Relaxed structures: Mg2CeCu9

In Mg2CeCu9, every Ce atom was replaced by La, Pr or Eu. Each began in the structure of Mg2CeCu9, and the atoms and the lattice relaxed within its symmetry.

Mg2LaCu9 (P63/mmc), relaxed in LDA (VASP):
{"group": "P6_3/mmc", "cell": {"a": 4.955, "c": 15.797}, "sites": [["Cu", "2a", 0, 0, 0], ["Cu", "2b", 0, 0, 0.25], ["Cu", "2c", "1/3", "2/3", 0.25], ["Cu", "12k", 0.168, 0.336, 0.122], ["La", "2d", "1/3", "2/3", 0.75], ["Mg", "4f", "1/3", "2/3", 0.531]]}

Mg2PrCu9 (P63/mmc), spin-polarized, relaxed in LDA (VASP):
{"group": "P6_3/mmc", "cell": {"a": 4.913, "c": 15.766}, "sites": [["Cu", "2a", 0, 0, 0], ["Cu", "2b", 0, 0, 0.25], ["Cu", "2c", "1/3", "2/3", 0.25], ["Cu", "12k", 0.1679, 0.3357, 0.1227], ["Mg", "4f", "1/3", "2/3", 0.532], ["Pr", "2d", "1/3", "2/3", 0.75]]}

Mg2EuCu9 (P63/mmc), spin-polarized, relaxed in LDA (VASP):
{"group": "P6_3/mmc", "cell": {"a": 4.928, "c": 15.697}, "sites": [["Cu", "2a", 0, 0, 0], ["Cu", "2b", 0, 0, 0.25], ["Cu", "2c", "1/3", "2/3", 0.25], ["Cu", "12k", 0.1682, 0.3364, 0.1226], ["Eu", "2d", "1/3", "2/3", 0.75], ["Mg", "4f", "1/3", "2/3", 0.5327]]}
